Computed properties of Pb3Nb2TiO9 (P-3m1)

Pb3Nb2TiO9 was derived from Ba3Nb2TiO9 (P-3m1) by replacing Ba by Pb.

The DFT code relaxed the cell in r2SCAN, with the DFT code's soft PAW datasets, plane waves to 500 eV, Gaussian smearing of 0.1 eV. A copy was also relaxed with the hybrid HSE06, PBEsol and the machine-learned potential MACE-MPA-0.

Computing times, on virtual CPUs of a shared AMD EPYC server
Method | k-points | One run
r2SCAN | 6×6×5 | 42 s on 1 CPU
PBEsol | 6×6×5 | 19 s on 1 CPU
r2SCAN (second run) | 6×6×5 | 29 s on 1 CPU
HSE06 | 6×6×5 | 48 s on 6 CPUs
HISS | 6×6×5 | 64 s on 6 CPUs
MACE-MPA-0 | n/a | under 1 s on 1 CPU
PBEsol+DMFT (w2dynamics) | 8×8×6 | not given
One run is the wall time to compute the 15-atom cell from scratch, at fixed geometry with those k-points, plus any analysis of its bands, orbitals and charges, which differs between methods. DMFT's k-points and times are for primitive cells, which can have fewer atoms, and one run covers its bands and all the iterations of its loop.

HSE06 tends to make a metal's bands too wide and its moments too large, so a GGA is often nearer to measurement. The density of states is a broadened average over interpolated bands, and can be 20% or more from the value at the Fermi level itself.

The crystal is trigonal (P-3m1). Its primitive cell in POSCAR format:
Pb3Nb2TiO9
1.0
5.677 0 0
-2.8385 4.9164 0
0 0 6.9809
O Ti Nb Pb
9 1 2 3
Direct
0.5 0 0
0 0.5 0
0.5 0.5 0
0.1661 0.8339 0.6641
0.8339 0.1661 0.3359
0.1661 0.3321 0.6641
0.8339 0.6679 0.3359
0.6679 0.8339 0.6641
0.3321 0.1661 0.3359
0 0 0.5
0.3333 0.6667 0.832
0.6667 0.3333 0.168
0 0 0
0.3333 0.6667 0.3505
0.6667 0.3333 0.6495

Property | r2SCAN | HSE06 | PBEsol | MACE-MPA-0
Formation energy (eV/atom) | −2.304 | −2.090 | −2.172 | −2.194
Volume per atom (Å³) | 12.99 | 12.85 | 12.81 | 13.54
Bulk modulus (GPa) | 188 | n/a | 188 | 164
Density of states within 0.4 eV of E_F (states/eV per atom) | 0.31 | 0.26 | 0.31 | n/a
Shear modulus (GPa) | 62 | n/a | 57 | 54
Debye temperature from elasticity (K) | 386 | n/a | 367 | 362
Highest phonon at Γ (cm⁻¹) | n/a | n/a | 702 | 571

It has no band gap in r2SCAN, and the states at the Fermi level are mainly Nb d and Ti d. It has none in HSE06 or HISS either. Dynamical mean-field theory (PBEsol+DMFT in w2dynamics; U = 3.1 eV and J = 0.48 eV on Nb d; U = 4.6 eV and J = 0.57 eV on Ti d; a static U of 8 eV on O p) describes the paramagnet at 600 K. Such results depend on U and J, and some true Mott insulators stay metals. The paramagnet is a Fermi liquid. It has a mass enhancement of 1.2 and no large unscreened d moment.

At 0 K, PBEsol finds it unstable, with imaginary vibration at the zone centre (down to 28i cm⁻¹).